Relaxed structures: AuSi4

In AuSi4, every Au atom was replaced by Cu, Ag or Cd. Each began in the structure of AuSi4, and the atoms and the lattice relaxed within its symmetry.

CuSi4 (Ccce), relaxed in PBEsol:
{"group": "Ccce", "origin": 2, "cell": {"a": 5.394, "b": 9.861, "c": 5.372}, "sites": [["Cu", "4b", 0, 0.25, 0.75], ["Si", "16i", 0.1625, 0.1149, 0.0891]]}

CuSi4 (Ccce), held on the lattice of AuSi4, relaxed in PBEsol:
{"group": "Ccce", "origin": 2, "cell": {"a": 5.59, "b": 10.138, "c": 5.638}, "sites": [["Cu", "4b", 0, 0.25, 0.75], ["Si", "16i", 0.1652, 0.1164, 0.0927]]}
